Relaxed structures: Sb2Se2Te

In Sb2Se2Te, one Sb atom in 14 (next to 3 Se and 3 Te) was replaced by Mg, Zn or Hg. All runs used one cell of 35 atoms, in which the atoms and the lattice relaxed.

Sb2Se2Te (R3m), relaxed in rVV10:
{"group": "R3m", "cell": {"a": 4.215, "c": 29.303}, "sites": [["Sb", "3a", 0, 0, 0.0034], ["Sb", "3a", 0, 0, 0.2091], ["Se", "3a", 0, 0, 0.605], ["Se", "3a", 0, 0, 0.8233], ["Te", "3a", 0, 0, 0.3975]]}

Sb2Se2Te (R3m), relaxed in HSE06+D3(BJ):
{"group": "R3m", "cell": {"a": 4.045, "c": 28.77}, "sites": [["Sb", "3a", 0, 0, 0.7904], ["Sb", "3a", 0, 0, 0.9979], ["Se", "3a", 0, 0, 0.1755], ["Se", "3a", 0, 0, 0.3946], ["Te", "3a", 0, 0, 0.6033]]}

Mg substituting for Sb (next to 3 Se and 3 Te) in Sb2Se2Te (R3m), 1 in 14, relaxed in rVV10:
{"group": "R3", "cell": {"a": 11.084, "c": 29.38}, "sites": [["Mg", "3a", 0, 0, 0.577], ["Sb", "3a", 0, 0, 0.3625], ["Sb", "9b", 0.0505, 0.2357, 0.029], ["Sb", "9b", 0.0522, 0.2416, 0.2332], ["Sb", "9b", 0.1396, 0.7141, 0.5664], ["Sb", "9b", 0.1454, 0.7168, 0.3614], ["Se", "3a", 0, 0, 0.7486], ["Se", "3a", 0, 0, 0.9676], ["Se", "9b", 0.0453, 0.2269, 0.6311], ["Se", "9b", 0.0463, 0.2368, 0.4151], ["Se", "9b", 0.1405, 0.7124, 0.9665], ["Se", "9b", 0.1443, 0.7129, 0.748], ["Te", "3a", 0, 0, 0.1733], ["Te", "9b", 0.0464, 0.2388, 0.8396], ["Te", "9b", 0.1503, 0.7115, 0.1774]]}

Mg substituting for Sb (next to 3 Se and 3 Te) in Sb2Se2Te (R3m), 1 in 14, relaxed in r2SCAN+D3(BJ):
{"group": "R3", "cell": {"a": 10.822, "c": 29.569}, "sites": [["Mg", "3a", 0, 0, 0.149], ["Sb", "3a", 0, 0, 0.9329], ["Sb", "9b", 0.0512, 0.2351, 0.5991], ["Sb", "9b", 0.052, 0.2414, 0.8066], ["Sb", "9b", 0.139, 0.7132, 0.1396], ["Sb", "9b", 0.1467, 0.7175, 0.9308], ["Se", "3a", 0, 0, 0.3169], ["Se", "3a", 0, 0, 0.5395], ["Se", "9b", 0.0455, 0.2272, 0.2027], ["Se", "9b", 0.0467, 0.2364, 0.9836], ["Se", "9b", 0.1393, 0.7112, 0.5375], ["Se", "9b", 0.1455, 0.7136, 0.3164], ["Te", "3a", 0, 0, 0.7481], ["Te", "9b", 0.0456, 0.2384, 0.4139], ["Te", "9b", 0.1486, 0.7122, 0.7515]]}

Mg substituting for Sb (next to 3 Se and 3 Te) in Sb2Se2Te (R3m), 1 in 14, relaxed in HSE06+D3(BJ):
{"group": "R3", "cell": {"a": 10.616, "c": 28.835}, "sites": [["Mg", "3a", 0, 0, 0.1484], ["Sb", "3a", 0, 0, 0.9341], ["Sb", "9b", 0.0494, 0.2352, 0.6], ["Sb", "9b", 0.0514, 0.2411, 0.8052], ["Sb", "9b", 0.1396, 0.7134, 0.1384], ["Sb", "9b", 0.1458, 0.7172, 0.9318], ["Se", "3a", 0, 0, 0.3198], ["Se", "3a", 0, 0, 0.5394], ["Se", "9b", 0.0464, 0.2291, 0.2027], ["Se", "9b", 0.0473, 0.2382, 0.9865], ["Se", "9b", 0.14, 0.7113, 0.5377], ["Se", "9b", 0.1443, 0.7131, 0.3191], ["Te", "3a", 0, 0, 0.7451], ["Te", "9b", 0.0462, 0.2381, 0.4111], ["Te", "9b", 0.15, 0.7118, 0.7493]]}

Zn substituting for Sb (next to 3 Se and 3 Te) in Sb2Se2Te (R3m), 1 in 14, relaxed in rVV10:
{"group": "R3", "cell": {"a": 11.069, "c": 29.317}, "sites": [["Sb", "3a", 0, 0, 0.9229], ["Sb", "9b", 0.0483, 0.8111, 0.5909], ["Sb", "9b", 0.0486, 0.8081, 0.3849], ["Sb", "9b", 0.1424, 0.4301, 0.9238], ["Sb", "9b", 0.1433, 0.4261, 0.7182], ["Se", "3a", 0, 0, 0.3184], ["Se", "3a", 0, 0, 0.5367], ["Se", "9b", 0.0455, 0.8096, 0.2041], ["Se", "9b", 0.0467, 0.8081, 0.9857], ["Se", "9b", 0.1423, 0.4286, 0.5371], ["Se", "9b", 0.1522, 0.4402, 0.3213], ["Te", "3a", 0, 0, 0.1123], ["Te", "9b", 0.0452, 0.8168, 0.7744], ["Te", "9b", 0.1419, 0.4277, 0.1125], ["Zn", "3a", 0, 0, 0.7195]]}

Zn substituting for Sb (next to 3 Se and 3 Te) in Sb2Se2Te (R3m), 1 in 14, relaxed in r2SCAN+D3(BJ):
{"group": "R3", "cell": {"a": 10.798, "c": 29.511}, "sites": [["Sb", "3a", 0, 0, 0.9328], ["Sb", "9b", 0.0477, 0.2357, 0.5987], ["Sb", "9b", 0.051, 0.241, 0.807], ["Sb", "9b", 0.1405, 0.7147, 0.1403], ["Sb", "9b", 0.1461, 0.7165, 0.9309], ["Se", "3a", 0, 0, 0.3174], ["Se", "3a", 0, 0, 0.539], ["Se", "9b", 0.0445, 0.2244, 0.202], ["Se", "9b", 0.0473, 0.238, 0.9836], ["Se", "9b", 0.1402, 0.7123, 0.5377], ["Se", "9b", 0.1435, 0.7114, 0.3165], ["Te", "3a", 0, 0, 0.7477], ["Te", "9b", 0.0472, 0.2389, 0.414], ["Te", "9b", 0.152, 0.7113, 0.7529], ["Zn", "3a", 0, 0, 0.1443]]}

Zn substituting for Sb (next to 3 Se and 3 Te) in Sb2Se2Te (R3m), 1 in 14, relaxed in HSE06+D3(BJ):
{"group": "R3", "cell": {"a": 10.602, "c": 28.766}, "sites": [["Sb", "3a", 0, 0, 0.3621], ["Sb", "9b", 0.0467, 0.2354, 0.0282], ["Sb", "9b", 0.05, 0.2407, 0.2341], ["Sb", "9b", 0.1408, 0.7147, 0.5675], ["Sb", "9b", 0.1451, 0.7164, 0.3605], ["Se", "3a", 0, 0, 0.7488], ["Se", "3a", 0, 0, 0.9678], ["Se", "9b", 0.0445, 0.2267, 0.6305], ["Se", "9b", 0.0489, 0.2395, 0.4148], ["Se", "9b", 0.1407, 0.7126, 0.9666], ["Se", "9b", 0.1419, 0.711, 0.7478], ["Te", "3a", 0, 0, 0.1731], ["Te", "9b", 0.0474, 0.2386, 0.8397], ["Te", "9b", 0.1531, 0.7116, 0.179], ["Zn", "3a", 0, 0, 0.574]]}

Hg substituting for Sb (next to 3 Se and 3 Te) in Sb2Se2Te (R3m), 1 in 14, relaxed in rVV10 (doubtful):
{"group": "R3", "cell": {"a": 11.123, "c": 29.293}, "sites": [["Hg", "3a", 0, 0, 0.8705], ["Sb", "3a", 0, 0, 0.0649], ["Sb", "9b", 0.0451, 0.8071, 0.5273], ["Sb", "9b", 0.0459, 0.8097, 0.733], ["Sb", "9b", 0.1387, 0.4291, 0.0668], ["Sb", "9b", 0.1444, 0.4278, 0.8601], ["Se", "3a", 0, 0, 0.4612], ["Se", "3a", 0, 0, 0.6796], ["Se", "9b", 0.046, 0.809, 0.1284], ["Se", "9b", 0.0503, 0.8118, 0.3468], ["Se", "9b", 0.1425, 0.4292, 0.6795], ["Se", "9b", 0.1465, 0.4316, 0.4617], ["Te", "3a", 0, 0, 0.2538], ["Te", "9b", 0.0495, 0.8003, 0.9213], ["Te", "9b", 0.1402, 0.4291, 0.2544]]}

Hg substituting for Sb (next to 3 Se and 3 Te) in Sb2Se2Te (R3m), 1 in 14, relaxed in HSE06+D3(BJ):
{"group": "R3", "cell": {"a": 10.665, "c": 28.52}, "sites": [["Hg", "3a", 0, 0, 0.7223], ["Sb", "3a", 0, 0, 0.9226], ["Sb", "9b", 0.0448, 0.807, 0.3847], ["Sb", "9b", 0.0475, 0.8107, 0.591], ["Sb", "9b", 0.1415, 0.4298, 0.9239], ["Sb", "9b", 0.1439, 0.427, 0.7173], ["Se", "3a", 0, 0, 0.3176], ["Se", "3a", 0, 0, 0.5368], ["Se", "9b", 0.0457, 0.8096, 0.986], ["Se", "9b", 0.0511, 0.8129, 0.2036], ["Se", "9b", 0.1425, 0.4287, 0.5363], ["Se", "9b", 0.1469, 0.4327, 0.319], ["Te", "3a", 0, 0, 0.1112], ["Te", "9b", 0.0488, 0.8025, 0.7785], ["Te", "9b", 0.1408, 0.4294, 0.1123]]}
